Relaxed structures: SrCaBi2O6

Biaxial strain was applied to SrCaBi2O6 in the (10-10) plane. Positive strain is tensile. Indices refer to the conventional cell of the ordered crystal (R3). The atoms and the rest of the lattice relaxed, so that the only stress is the imposed one.

SrCaBi2O6 (R3), relaxed in PBEsol+D3(BJ) (GPAW):
{"group": "R3", "cell": {"a": 5.966, "c": 14.329}, "sites": [["Bi", "3a", 0, 0, 0.499], ["Bi", "3a", 0, 0, 0.7179], ["Ca", "3a", 0, 0, 0.2195], ["O", "9b", 0.0022, 0.4007, 0.4542], ["O", "9b", 0.0936, 0.7079, 0.282], ["Sr", "3a", 0, 0, 0.982]]}

SrCaBi2O6 (R3), relaxed in revPBE0 (our DFT code):
{"group": "R3", "cell": {"a": 6.044, "c": 14.742}, "sites": [["Bi", "3a", 0, 0, 0.5061], ["Bi", "3a", 0, 0, 0.7183], ["Ca", "3a", 0, 0, 0.2174], ["O", "9b", 0.0066, 0.4077, 0.4514], ["O", "9b", 0.0986, 0.7083, 0.2818], ["Sr", "3a", 0, 0, 0.9857]]}

SrCaBi2O6 (R3), relaxed in HSE06 (our DFT code):
{"group": "R3", "cell": {"a": 6.012, "c": 14.602}, "sites": [["Bi", "3a", 0, 0, 0.5044], ["Bi", "3a", 0, 0, 0.7182], ["Ca", "3a", 0, 0, 0.2178], ["O", "9b", 0.0064, 0.4065, 0.4522], ["O", "9b", 0.098, 0.7082, 0.2819], ["Sr", "3a", 0, 0, 0.9845]]}

SrCaBi2O6 (R3), relaxed in rev-vdW-DF2 (CP2K):
{"group": "R3", "cell": {"a": 6.086, "c": 14.851}, "sites": [["Bi", "3a", 0, 0, 0.5006], ["Bi", "3a", 0, 0, 0.718], ["Ca", "3a", 0, 0, 0.2192], ["O", "9b", 0.0671, 0.3341, 0.7864], ["O", "9b", 0.0919, 0.7077, 0.2819], ["Sr", "3a", 0, 0, 0.9846]]}

SrCaBi2O6 (R3), -0.75% biaxial strain in the (10-10) plane, relaxed in r2SCAN (our DFT code):
10
Lattice="0.0002 -4.8137 3.505 -2.9912 -4.8104 -1.7481 2.991 -4.8104 -1.7478" pbc="T T T"
O 1.226 -7.871 -2.095
O -0.579 -5.56 -1.453
Ca -0.004 -11.278 0.011
O -2.404 -7.879 -0.022
Bi -0.004 -7.203 -0.003
Bi 0.003 -4.066 0.006
Sr -0.01 -0.275 -0.007
O 1.553 -5.549 0.226
O -0.961 -5.553 1.24
O 1.18 -7.883 2.137

SrCaBi2O6 (R3), -0.75% biaxial strain in the (10-10) plane, relaxed in PBEsol (our DFT code):
10
Lattice="0.0001 -4.8331 3.4842 -2.973 -4.83 -1.7381 2.9729 -4.83 -1.7379" pbc="T T T"
O 1.19 -7.919 -2.078
O -0.591 -5.58 -1.457
Ca -0.004 -11.32 0.011
O -2.373 -7.925 -0.003
Bi -0.002 -7.236 -0.002
Bi 0.003 -4.09 0.006
Sr -0.009 -0.235 -0.007
O 1.563 -5.568 0.216
O -0.956 -5.574 1.253
O 1.179 -7.927 2.097

SrCaBi2O6 (R3), -0.75% biaxial strain in the (10-10) plane, relaxed in revPBE0 (our DFT code):
10
Lattice="0.0003 -4.8788 3.5127 -2.9995 -4.8763 -1.7532 2.9992 -4.8763 -1.7526" pbc="T T T"
O 1.241 -8.011 -2.104
O -0.58 -5.636 -1.445
Ca -0.005 -11.444 0.008
O -2.417 -8.016 -0.034
Bi -0.005 -7.245 -0.006
Bi 0.004 -4.121 0.006
Sr -0.01 -0.229 -0.005
O 1.544 -5.626 0.221
O -0.954 -5.629 1.234
O 1.183 -8.023 2.155

SrCaBi2O6 (R3), -0.75% biaxial strain in the (10-10) plane, relaxed in HSE06 (our DFT code):
10
Lattice="0.0002 -4.834 3.4949 -2.9835 -4.8311 -1.7437 2.9833 -4.8311 -1.7433" pbc="T T T"
O 1.23 -7.926 -2.089
O -0.579 -5.583 -1.44
Ca -0.004 -11.333 0.01
O -2.401 -7.932 -0.031
Bi -0.004 -7.201 -0.004
Bi 0.003 -4.084 0.006
Sr -0.01 -0.242 -0.006
O 1.54 -5.572 0.22
O -0.95 -5.576 1.231
O 1.174 -7.937 2.138

SrCaBi2O6 (R3), -0.75% biaxial strain in the (10-10) plane, relaxed in rev-vdW-DF2 (CP2K):
10
Lattice="0.0002 -4.9146 3.5376 -3.0206 -4.9123 -1.7658 3.0205 -4.9123 -1.7655" pbc="T T T"
O 1.203 -8.049 -2.121
O -0.604 -5.675 -1.488
Ca -0.004 -11.503 0.009
O -2.416 -8.056 0.006
Bi -0.002 -7.376 -0.002
Bi 0.002 -4.155 0.005
Sr -0.009 -0.244 -0.007
O 1.595 -5.665 0.22
O -0.976 -5.671 1.278
O 1.209 -8.056 2.127

SrCaBi2O6 (R3), -1.5% biaxial strain in the (10-10) plane, relaxed in r2SCAN (our DFT code):
10
Lattice="0.0006 -4.78 3.5317 -2.9688 -4.7728 -1.7564 2.9682 -4.7728 -1.7554" pbc="T T T"
O 1.217 -7.793 -2.099
O -0.575 -5.524 -1.451
Ca -0.008 -11.187 0.022
O -2.381 -7.813 -0.018
Bi -0.006 -7.165 -0.005
Bi 0.006 -4.034 0.013
Sr -0.021 -0.291 -0.014
O 1.554 -5.502 0.23
O -0.953 -5.512 1.247
O 1.169 -7.82 2.162

SrCaBi2O6 (R3), -1.5% biaxial strain in the (10-10) plane, relaxed in PBEsol (our DFT code):
10
Lattice="0.0003 -4.7989 3.5108 -2.9506 -4.7923 -1.7467 2.9503 -4.7923 -1.7462" pbc="T T T"
O 1.179 -7.845 -2.087
O -0.585 -5.543 -1.455
Ca -0.008 -11.228 0.022
O -2.354 -7.859 0.002
Bi -0.003 -7.197 -0.002
Bi 0.005 -4.057 0.011
Sr -0.018 -0.25 -0.014
O 1.565 -5.521 0.219
O -0.947 -5.532 1.261
O 1.166 -7.862 2.121

SrCaBi2O6 (R3), -1.5% biaxial strain in the (10-10) plane, relaxed in revPBE0 (our DFT code):
10
Lattice="0.0008 -4.8439 3.5371 -2.9771 -4.8385 -1.7619 2.9763 -4.8385 -1.7605" pbc="T T T"
O 1.23 -7.933 -2.108
O -0.577 -5.599 -1.444
Ca -0.009 -11.352 0.018
O -2.391 -7.947 -0.032
Bi -0.01 -7.208 -0.011
Bi 0.007 -4.089 0.013
Sr -0.02 -0.247 -0.011
O 1.544 -5.579 0.224
O -0.947 -5.585 1.24
O 1.174 -7.958 2.177

SrCaBi2O6 (R3), -1.5% biaxial strain in the (10-10) plane, relaxed in HSE06 (our DFT code):
10
Lattice="0.0006 -4.7995 3.5201 -2.9611 -4.7936 -1.7525 2.9605 -4.7936 -1.7515" pbc="T T T"
O 1.22 -7.848 -2.095
O -0.575 -5.547 -1.438
Ca -0.009 -11.241 0.019
O -2.377 -7.865 -0.028
Bi -0.008 -7.164 -0.008
Bi 0.006 -4.052 0.012
Sr -0.02 -0.259 -0.013
O 1.54 -5.526 0.223
O -0.942 -5.534 1.237
O 1.165 -7.874 2.161

SrCaBi2O6 (R3), -1.5% biaxial strain in the (10-10) plane, relaxed in rev-vdW-DF2 (CP2K):
10
Lattice="-0.0002 -4.8789 3.5627 -2.9976 -4.8744 -1.7751 2.9978 -4.8744 -1.7754" pbc="T T T"
O 1.194 -7.97 -2.129
O -0.599 -5.637 -1.488
Ca -0.008 -11.411 0.018
O -2.399 -7.991 0.009
Bi -0.002 -7.336 -0.002
Bi 0.004 -4.122 0.008
Sr -0.019 -0.258 -0.015
O 1.599 -5.616 0.222
O -0.966 -5.63 1.284
O 1.196 -7.991 2.147

SrCaBi2O6 (R3), -2.25% biaxial strain in the (10-10) plane, relaxed in r2SCAN (our DFT code):
10
Lattice="0.001 -4.7461 3.5588 -2.9464 -4.7352 -1.7654 2.9454 -4.7352 -1.7637" pbc="T T T"
O 1.208 -7.713 -2.104
O -0.572 -5.487 -1.448
Ca -0.013 -11.095 0.033
O -2.36 -7.75 -0.012
Bi -0.008 -7.127 -0.006
Bi 0.008 -4.002 0.018
Sr -0.033 -0.307 -0.023
O 1.556 -5.456 0.233
O -0.944 -5.471 1.254
O 1.156 -7.757 2.185

SrCaBi2O6 (R3), -2.25% biaxial strain in the (10-10) plane, relaxed in PBEsol (our DFT code):
10
Lattice="0.0005 -4.765 3.5383 -2.9283 -4.7546 -1.7556 2.9277 -4.7546 -1.7546" pbc="T T T"
O 1.17 -7.767 -2.094
O -0.58 -5.506 -1.453
Ca -0.012 -11.136 0.034
O -2.336 -7.796 0.008
Bi -0.002 -7.157 -0.002
Bi 0.007 -4.024 0.017
Sr -0.028 -0.265 -0.022
O 1.567 -5.475 0.223
O -0.938 -5.492 1.268
O 1.153 -7.798 2.144

SrCaBi2O6 (R3), -2.25% biaxial strain in the (10-10) plane, relaxed in PBEsol+D3(BJ) (GPAW):
10
Lattice="0.0001 -4.678 3.5285 -2.916 -4.664 -1.7453 2.9159 -4.664 -1.7451" pbc="T T T"
O 1.173 -7.595 -2.08
O -0.577 -5.406 -1.44
Ca -0.012 -10.91 0.043
O -2.33 -7.633 0.013
Bi 0 -7.061 0.005
Bi 0.006 -3.944 0.019
Sr -0.03 -0.296 -0.024
O 1.56 -5.374 0.224
O -0.931 -5.393 1.263
O 1.14 -7.63 2.144

SrCaBi2O6 (R3), -2.25% biaxial strain in the (10-10) plane, relaxed in revPBE0 (our DFT code):
10
Lattice="0.0016 -4.8087 3.5615 -2.9548 -4.8008 -1.7716 2.9532 -4.8008 -1.7689" pbc="T T T"
O 1.221 -7.85 -2.11
O -0.575 -5.561 -1.443
Ca -0.013 -11.259 0.026
O -2.367 -7.88 -0.031
Bi -0.012 -7.17 -0.016
Bi 0.009 -4.057 0.018
Sr -0.032 -0.268 -0.02
O 1.545 -5.531 0.226
O -0.939 -5.542 1.245
O 1.163 -7.893 2.197

SrCaBi2O6 (R3), -2.25% biaxial strain in the (10-10) plane, relaxed in HSE06 (our DFT code):
10
Lattice="0.0012 -4.7651 3.5461 -2.9389 -4.7561 -1.7619 2.9377 -4.7561 -1.7598" pbc="T T T"
O 1.211 -7.768 -2.099
O -0.572 -5.509 -1.437
Ca -0.013 -11.15 0.029
O -2.354 -7.799 -0.025
Bi -0.01 -7.126 -0.012
Bi 0.008 -4.019 0.018
Sr -0.032 -0.278 -0.021
O 1.541 -5.479 0.226
O -0.934 -5.492 1.243
O 1.154 -7.81 2.184

SrCaBi2O6 (R3), -2.25% biaxial strain in the (10-10) plane, relaxed in rev-vdW-DF2 (CP2K):
10
Lattice="-0.0001 -4.8435 3.5878 -2.9749 -4.8364 -1.7844 2.9749 -4.8364 -1.7844" pbc="T T T"
O 1.184 -7.891 -2.136
O -0.593 -5.597 -1.489
Ca -0.012 -11.319 0.027
O -2.381 -7.928 0.012
Bi -0.002 -7.296 -0.002
Bi 0.005 -4.089 0.013
Sr -0.029 -0.272 -0.023
O 1.601 -5.569 0.224
O -0.957 -5.588 1.291
O 1.183 -7.926 2.166

SrCaBi2O6 (R3), -2.25% biaxial strain in the (10-10) plane, other dimensions held, relaxed in r2SCAN (our DFT code):
10
Lattice="0 -4.7388 3.48 -2.9459 -4.7388 -1.74 2.9459 -4.7388 -1.74" pbc="T T T"
O 1.197 -7.739 -2.084
O -0.568 -5.476 -1.452
Ca -0.006 -11.094 0.007
O -2.365 -7.746 -0.023
Bi -0.003 -7.138 -0.008
Bi 0.004 -4.007 0.005
Sr -0.015 -0.295 -0.012
O 1.547 -5.457 0.223
O -0.949 -5.468 1.231
O 1.158 -7.745 2.113

SrCaBi2O6 (R3), -2.25% biaxial strain in the (10-10) plane, other dimensions held, relaxed in PBEsol (our DFT code):
10
Lattice="0 -4.758 3.4588 -2.928 -4.758 -1.7294 2.928 -4.758 -1.7294" pbc="T T T"
O 1.164 -7.786 -2.071
O -0.578 -5.495 -1.455
Ca -0.006 -11.136 0.008
O -2.34 -7.79 -0.003
Bi 0 -7.169 -0.007
Bi 0.003 -4.029 0.005
Sr -0.013 -0.259 -0.012
O 1.556 -5.476 0.215
O -0.946 -5.488 1.243
O 1.159 -7.788 2.077

SrCaBi2O6 (R3), -2.25% biaxial strain in the (10-10) plane, other dimensions held, relaxed in revPBE0 (our DFT code):
10
Lattice="0 -4.8034 3.4895 -2.954 -4.8034 -1.7448 2.954 -4.8034 -1.7448" pbc="T T T"
O 1.212 -7.871 -2.088
O -0.571 -5.551 -1.443
Ca -0.007 -11.259 0.007
O -2.371 -7.877 -0.035
Bi -0.006 -7.182 -0.011
Bi 0.005 -4.062 0.006
Sr -0.016 -0.258 -0.011
O 1.538 -5.532 0.219
O -0.944 -5.54 1.228
O 1.159 -7.881 2.129

SrCaBi2O6 (R3), -2.25% biaxial strain in the (10-10) plane, other dimensions held, relaxed in HSE06 (our DFT code):
10
Lattice="0 -4.7591 3.4709 -2.9383 -4.7591 -1.7355 2.9383 -4.7591 -1.7355" pbc="T T T"
O 1.201 -7.789 -2.077
O -0.569 -5.499 -1.438
Ca -0.006 -11.149 0.007
O -2.358 -7.796 -0.032
Bi -0.004 -7.137 -0.01
Bi 0.004 -4.025 0.006
Sr -0.015 -0.268 -0.011
O 1.534 -5.48 0.217
O -0.94 -5.49 1.224
O 1.153 -7.798 2.114

SrCaBi2O6 (R3), -2.25% biaxial strain in the (10-10) plane, other dimensions held, relaxed in rev-vdW-DF2 (CP2K):
10
Lattice="0 -4.8388 3.5142 -2.9749 -4.8388 -1.7571 2.9749 -4.8388 -1.7571" pbc="T T T"
O 1.182 -7.908 -2.112
O -0.589 -5.589 -1.487
Ca -0.006 -11.321 0.008
O -2.386 -7.919 0.004
Bi 0 -7.305 -0.005
Bi 0.003 -4.095 0.004
Sr -0.014 -0.27 -0.012
O 1.589 -5.567 0.224
O -0.967 -5.583 1.267
O 1.188 -7.918 2.109
